Relaxed structures: GeSi5

Hydrostatic pressure was applied to GeSi5. The atoms and the lattice relaxed at each pressure.

GeSi5 (P2/m), relaxed in PBEsol (VASP):
{"group": "P2/m", "cell": {"a": 6.696, "b": 3.871, "c": 9.469, "beta": 90.02}, "sites": [["Ge", "2m", 0.4999, 0, 0.871], ["Si", "2m", 0.1619, 0, 0.2091], ["Si", "2m", 0.1654, 0, 0.4573], ["Si", "2n", 0.0001, 0.5, 0.1248], ["Si", "2n", 0.3286, 0.5, 0.7875], ["Si", "2n", 0.332, 0.5, 0.5389]]}

GeSi5 (P2/m), relaxed in r2SCAN (VASP):
{"group": "P2/m", "cell": {"a": 6.703, "b": 3.873, "c": 9.477, "beta": 90.01}, "sites": [["Ge", "2m", 0.4999, 0, 0.129], ["Si", "2m", 0.1618, 0, 0.2092], ["Si", "2m", 0.1654, 0, 0.4573], ["Si", "2n", 0.0001, 0.5, 0.8751], ["Si", "2n", 0.3287, 0.5, 0.7876], ["Si", "2n", 0.3321, 0.5, 0.5391]]}

GeSi5 (P2/m), relaxed in LDA (CP2K):
{"group": "P2/m", "cell": {"a": 6.635, "b": 3.835, "c": 9.382, "beta": 90.02}, "sites": [["Ge", "2m", 0.4999, 0, 0.8715], ["Si", "2m", 0.1624, 0, 0.2091], ["Si", "2m", 0.1655, 0, 0.4574], ["Si", "2n", 0, 0.5, 0.8751], ["Si", "2n", 0.3292, 0.5, 0.788], ["Si", "2n", 0.3321, 0.5, 0.5393]]}

GeSi5 (P2/m), at 1 GPa, relaxed in PBEsol (VASP):
{"group": "P2/m", "cell": {"a": 6.672, "b": 3.857, "c": 9.434, "beta": 90.02}, "sites": [["Ge", "2m", 0.4999, 0, 0.871], ["Si", "2m", 0.1619, 0, 0.2091], ["Si", "2m", 0.1654, 0, 0.4573], ["Si", "2n", 0.0001, 0.5, 0.1248], ["Si", "2n", 0.3286, 0.5, 0.7875], ["Si", "2n", 0.332, 0.5, 0.5389]]}

GeSi5 (P2/m), at 2 GPa, relaxed in PBEsol (VASP):
{"group": "P2/m", "cell": {"a": 6.649, "b": 3.844, "c": 9.401, "beta": 90.02}, "sites": [["Ge", "2m", 0.4999, 0, 0.8711], ["Si", "2m", 0.1619, 0, 0.2091], ["Si", "2m", 0.1654, 0, 0.4573], ["Si", "2n", 0.0001, 0.5, 0.1248], ["Si", "2n", 0.3286, 0.5, 0.7875], ["Si", "2n", 0.332, 0.5, 0.5389]]}

GeSi5 (P2/m), at 3 GPa, relaxed in PBEsol (VASP):
{"group": "P2/m", "cell": {"a": 6.627, "b": 3.831, "c": 9.37, "beta": 90.02}, "sites": [["Ge", "2m", 0.4999, 0, 0.8711], ["Si", "2m", 0.1618, 0, 0.209], ["Si", "2m", 0.1654, 0, 0.4573], ["Si", "2n", 0.0001, 0.5, 0.1248], ["Si", "2n", 0.3286, 0.5, 0.7875], ["Si", "2n", 0.332, 0.5, 0.5388]]}

GeSi5 (P2/m), at 3 GPa, relaxed in r2SCAN (VASP):
{"group": "P2/m", "cell": {"a": 6.636, "b": 3.835, "c": 9.382, "beta": 90.01}, "sites": [["Ge", "2m", 0.5, 0, 0.8711], ["Si", "2m", 0.1619, 0, 0.2091], ["Si", "2m", 0.1654, 0, 0.4573], ["Si", "2n", 0.0001, 0.5, 0.1248], ["Si", "2n", 0.3286, 0.5, 0.7876], ["Si", "2n", 0.3321, 0.5, 0.539]]}

GeSi5 (P2/m), at 3 GPa, relaxed in LDA (CP2K):
{"group": "P2/m", "cell": {"a": 6.568, "b": 3.797, "c": 9.288, "beta": 90.03}, "sites": [["Ge", "2m", 0.4999, 0, 0.8716], ["Si", "2m", 0.1624, 0, 0.209], ["Si", "2m", 0.1656, 0, 0.4574], ["Si", "2n", 0, 0.5, 0.8752], ["Si", "2n", 0.3292, 0.5, 0.7881], ["Si", "2n", 0.3322, 0.5, 0.5392]]}
